Tetragonal CrPt2Ag from first principles

The starting structure is a calculated one from the Alexandria database (agm003167137).

Structure relaxed by r2SCAN in our DFT code. Also run on that structure: PBEsol+SOC (VASP). Relaxed separately: the hybrid HSE06 (our DFT code) and PBEsol (our DFT code).

Computing times, on virtual CPUs of a shared AMD EPYC server
Method | k-points | One run
r2SCAN (our DFT code) | 10×10×10 | 86 s on 2 CPUs
PBEsol (our DFT code) | 10×10×10 | 86 s on 1 CPU
PBEsol+SOC (VASP) | 10×10×10 | not given
r2SCAN (our DFT code, second run) | 10×10×10 | 51 s on 2 CPUs
HSE06 (our DFT code) | 8×8×8 | 54 s on 16 CPUs
PBEsol+DMFT (w2dynamics) | 20×20×8 | not given
One run is the wall time to compute the 8-atom cell from scratch, at fixed geometry with those k-points, plus any analysis of its bands, orbitals and charges, which differs between methods. DMFT's k-points and times are for primitive cells, which can have fewer atoms, and one run covers its bands and all the iterations of its loop.

r2SCAN tends to overstate a metal's moments. HSE06 tends to make a metal's bands too wide and its moments too large, so a GGA is often nearer to measurement. The density of states is a broadened average over interpolated bands, and can be 20% or more from the value at the Fermi level itself. Bulk CrPt2Ag was computed with one antiparallel order, which can lower its symmetry. At its relaxed geometry under PBEsol, the parallel order ends about 180 meV per magnetic atom higher, and no other order was tried. That test may not hold for r2SCAN, which finds much larger moments.

The crystal is tetragonal, P4/mmm (No. 123), with a = 2.796 Å, c = 7.786 Å. Its sites are Cr 1a (0, 0, 0); Ag 1b (0, 0, 1/2); Pt 2h (1/2, 1/2, 0.228).

Property | r2SCAN | HSE06 | PBEsol | PBEsol+SOC
Formation energy (eV/atom) | −0.283 | −0.306 | −0.188 | n/a
Volume per atom (Å³) | 15.21 | 15.36 | 14.58 | n/a
Bulk modulus (GPa) | 177 | n/a | 204 | n/a
Density of states within 0.4 eV of E_F (states/eV per atom) | 0.55 | 0.35 | 0.64 | 0.68
Shear modulus (GPa) | 74 | n/a | 92 | n/a
Debye temperature from elasticity (K) | 299 | n/a | 330 | n/a

It has no band gap in r2SCAN, and the states at the Fermi level are mainly Pt d and Cr d. It has none in HSE06 either. The machine-learned potential SevenNet-l3i5 disagrees on the shear modulus, giving 49 GPa. Dynamical mean-field theory (PBEsol+DMFT in w2dynamics; U = 4.5 eV and J = 0.7 eV on Cr d) describes the paramagnet at 600 K. Such results depend on U and J. The paramagnet is a bad metal, in which d electrons of Cr scatter too strongly to form quasiparticles, so it has no mass enhancement. It has unscreened d moments of up to 3.0 μB.

At 0 K, PBEsol finds no imaginary vibration at the zone centre, though the machine-learned potential SevenNet-l3i5 finds it unstable, with imaginary vibration in a supercell of 32 atoms (down to 98i cm⁻¹).